Relaxed structures: Mo4C3

In Mo4C3, every Mo atom was replaced by Ti, Nb or W. Each began in the structure of Mo4C3, and the atoms and the lattice relaxed within its symmetry.

Ti4C3 (R3m), relaxed in PBEsol:
{"group": "R3m", "cell": {"a": 3.061, "c": 29.224}, "sites": [["C", "3a", 0, 0, 0.0028], ["C", "3a", 0, 0, 0.4969], ["C", "3a", 0, 0, 0.916], ["Ti", "3a", 0, 0, 0.2093], ["Ti", "3a", 0, 0, 0.3714], ["Ti", "3a", 0, 0, 0.6239], ["Ti", "3a", 0, 0, 0.7947]]}

Ti4C3 (R3m), relaxed in r2SCAN:
{"group": "R3m", "cell": {"a": 3.082, "c": 29.587}, "sites": [["C", "3a", 0, 0, 0.003], ["C", "3a", 0, 0, 0.4966], ["C", "3a", 0, 0, 0.9157], ["Ti", "3a", 0, 0, 0.2096], ["Ti", "3a", 0, 0, 0.3712], ["Ti", "3a", 0, 0, 0.6238], ["Ti", "3a", 0, 0, 0.7951]]}

Nb4C3 (R3m), relaxed in PBEsol:
{"group": "R3m", "cell": {"a": 3.118, "c": 30.499}, "sites": [["C", "3a", 0, 0, 0.0041], ["C", "3a", 0, 0, 0.4969], ["C", "3a", 0, 0, 0.9156], ["Nb", "3a", 0, 0, 0.2057], ["Nb", "3a", 0, 0, 0.3751], ["Nb", "3a", 0, 0, 0.6264], ["Nb", "3a", 0, 0, 0.7911]]}

Nb4C3 (R3m), relaxed in r2SCAN:
{"group": "R3m", "cell": {"a": 3.14, "c": 30.748}, "sites": [["C", "3a", 0, 0, 0.0043], ["C", "3a", 0, 0, 0.4971], ["C", "3a", 0, 0, 0.9155], ["Nb", "3a", 0, 0, 0.2056], ["Nb", "3a", 0, 0, 0.375], ["Nb", "3a", 0, 0, 0.6264], ["Nb", "3a", 0, 0, 0.791]]}

W4C3 (R3m), relaxed in r2SCAN:
{"group": "R3m", "cell": {"a": 2.991, "c": 30.41}, "sites": [["C", "3a", 0, 0, 0.0041], ["C", "3a", 0, 0, 0.4952], ["C", "3a", 0, 0, 0.9155], ["W", "3a", 0, 0, 0.2051], ["W", "3a", 0, 0, 0.3796], ["W", "3a", 0, 0, 0.6266], ["W", "3a", 0, 0, 0.789]]}

Ti4C3 (R3m), held on the lattice of Mo4C3, relaxed in PBEsol:
{"group": "R3m", "cell": {"a": 2.997, "c": 29.697}, "sites": [["C", "3a", 0, 0, 0.084], ["C", "3a", 0, 0, 0.5027], ["C", "3a", 0, 0, 0.9974], ["Ti", "3a", 0, 0, 0.2057], ["Ti", "3a", 0, 0, 0.3761], ["Ti", "3a", 0, 0, 0.6284], ["Ti", "3a", 0, 0, 0.7908]]}

Ti4C3 (R3m), held on the lattice of Mo4C3, relaxed in r2SCAN:
{"group": "R3m", "cell": {"a": 3.014, "c": 29.91}, "sites": [["C", "3a", 0, 0, 0.0842], ["C", "3a", 0, 0, 0.503], ["C", "3a", 0, 0, 0.997], ["Ti", "3a", 0, 0, 0.2055], ["Ti", "3a", 0, 0, 0.3761], ["Ti", "3a", 0, 0, 0.6284], ["Ti", "3a", 0, 0, 0.7907]]}
